CaNi2Zn2 (I4/mmm)

This crystal was built from CaCu2Zn2 (I4/mmm) by replacing Cu by Ni.

How was it computed?
The geometry is from r2SCAN (500 eV cutoff) under symmetry constraints. Values from the hybrid HSE06, PBEsol and the machine-learned potential PET-OMat-S follow a separate relaxation.

Computing times, on virtual CPUs of a shared Intel Xeon server
Method | k-points | One run
r2SCAN | 10×10×10 | 95 s on 1 CPU
PBEsol | 10×10×10 | 72 s on 1 CPU
r2SCAN (second run) | 10×10×10 | 62 s on 1 CPU
HSE06 | 8×8×8 | 96 s on 4 CPUs
PET-OMat-S | n/a | under 1 s on 1 CPU
One run is the wall time to compute the 5-atom cell from scratch, at fixed geometry with those k-points, plus any analysis of its bands, orbitals and charges, which differs between methods.

The properties listed below are for a state with no moment on Ni. HSE06 tends to make a metal's bands too wide and its moments too large, so a GGA is often nearer to measurement. The density of states is a broadened average over interpolated bands, and can be 20% or more from the value at the Fermi level itself.

Where are the atoms?
The crystal is tetragonal (I4/mmm). Its primitive cell in extended XYZ format, in Å:
5
Lattice="0 -4.0055 0 -4.0055 0 0 2.0028 -2.0028 -5.033" pbc="T T T"
Ca 0 0 0
Ni -2.003 -2.003 -1.138
Ni 0 -4.006 -3.895
Zn -2.003 -4.006 -2.516
Zn 0 -2.003 -2.516

What does the calculation predict?
Formation energy (eV/atom): r2SCAN gives −0.183, HSE06 gives −0.159, PBEsol gives −0.184, PET-OMat-S gives −0.217
Volume per atom (Å³): r2SCAN gives 16.15, HSE06 gives 16.59, PBEsol gives 15.87, PET-OMat-S gives 16.63
Bulk modulus (GPa): PBEsol gives 93, PET-OMat-S gives 81
Density of states at E_F (states/eV per atom): r2SCAN gives 0.45, HSE06 gives 0.31, PBEsol gives 0.47
Shear modulus (GPa): PBEsol gives 32, PET-OMat-S gives 26
Debye temperature from elasticity (K): PBEsol gives 307, PET-OMat-S gives 279
Highest phonon at Γ (cm⁻¹): r2SCAN gives 250, HSE06 gives 226, PBEsol gives 262, PET-OMat-S gives 253

It has no band gap in r2SCAN. It has none in HSE06 either.

What is known of its stability?
At 0 K, r2SCAN finds no imaginary vibration at the zone centre.